Relaxed structures: Na2ZrSe3

Films of Na2ZrSe3 with (010) faces were cut to different thicknesses. Each has the bulk's composition, and bare surfaces. The in-plane lattice was held at the bulk's, and all atoms relaxed.

Na2ZrSe3 (C2/m), relaxed in PBEsol (GPAW):
{"group": "C2/m", "cell": {"a": 6.886, "b": 11.95, "c": 7.215, "beta": 108.79}, "sites": [["Na", "2a", 0, 0, 0], ["Na", "2d", 0, 0.5, 0.5], ["Na", "4g", 0, 0.3429, 0], ["Se", "4i", 0.2153, 0, 0.7227], ["Se", "8j", 0.2439, 0.1801, 0.2746], ["Zr", "4h", 0, 0.1688, 0.5]]}

The (010) surface of Na2ZrSe3 (C2/m), 6.0 Å film, relaxed in PBEsol (GPAW):
12
Lattice="7.2149 0.0001 0 -2.218 6.5188 0 0 0 17.3063" pbc="T T F"
Se 4.398 1.976 6.068
Se 0.599 4.543 6.068
Na 0 0 6.257
Zr 2.498 3.259 6.968
Na 3.607 0 8.653
Se 1.285 1.635 8.653
Na -1.109 3.259 8.653
Se 3.712 4.884 8.653
Zr 2.498 3.259 10.339
Na 0 0 11.05
Se 4.398 1.976 11.238
Se 0.599 4.543 11.238

The (010) surface of Na2ZrSe3 (C2/m), 12.0 Å film, relaxed in PBEsol (GPAW):
24
Lattice="7.2149 0.0001 0 -2.218 6.5188 0 0 0 23.2864" pbc="T T F"
Se 4.324 1.958 6.085
Se 0.673 4.561 6.085
Na 0 0 6.398
Zr 2.498 3.259 7.162
Na -1.109 3.259 8.065
Na 3.607 0 8.201
Se 1.292 1.721 8.803
Se 3.705 4.798 8.803
Na 0 0 10.704
Se 4.636 1.646 10.697
Se 0.361 4.872 10.697
Zr 2.498 3.259 10.841
Zr 3.607 0 12.445
Se 1.47 1.613 12.589
Na -1.109 3.259 12.582
Se 3.527 4.906 12.589
Se 4.814 1.538 14.483
Se 0.183 4.981 14.483
Na 2.498 3.259 15.086
Na 0 0 15.221
Zr 3.607 0 16.125
Na -1.109 3.259 16.889
Se 1.782 1.302 17.202
Se 3.215 5.217 17.202

The (010) surface of Na2ZrSe3 (C2/m), 17.9 Å film, relaxed in PBEsol (GPAW):
36
Lattice="7.2149 0.0001 0 -2.218 6.5188 0 0 0 29.2665" pbc="T T F"
Se 4.339 1.953 6.076
Se 0.657 4.566 6.076
Na 0 0 6.354
Zr 2.498 3.259 7.12
Na -1.109 3.259 8.09
Na 3.607 0 8.23
Se 1.304 1.725 8.771
Se 3.693 4.794 8.771
Na 0 0 10.62
Se 4.627 1.652 10.769
Zr 2.498 3.259 10.797
Se 0.37 4.867 10.769
Se 1.424 1.595 12.524
Se 3.573 4.924 12.524
Zr 3.607 0 12.588
Na -1.109 3.259 12.711
Na 0 0 14.633
Se 4.744 1.391 14.633
Na 2.498 3.259 14.633
Se 0.253 5.128 14.633
Na -1.109 3.259 16.556
Zr 3.607 0 16.678
Se 1.424 1.595 16.743
Se 3.573 4.924 16.743
Se 4.627 1.652 18.497
Zr 2.498 3.259 18.469
Se 0.37 4.867 18.497
Na 0 0 18.647
Se 1.304 1.725 20.496
Se 3.693 4.794 20.496
Na 3.607 0 21.036
Na -1.109 3.259 21.176
Zr 2.498 3.259 22.146
Na 0 0 22.912
Se 4.339 1.953 23.191
Se 0.657 4.566 23.191
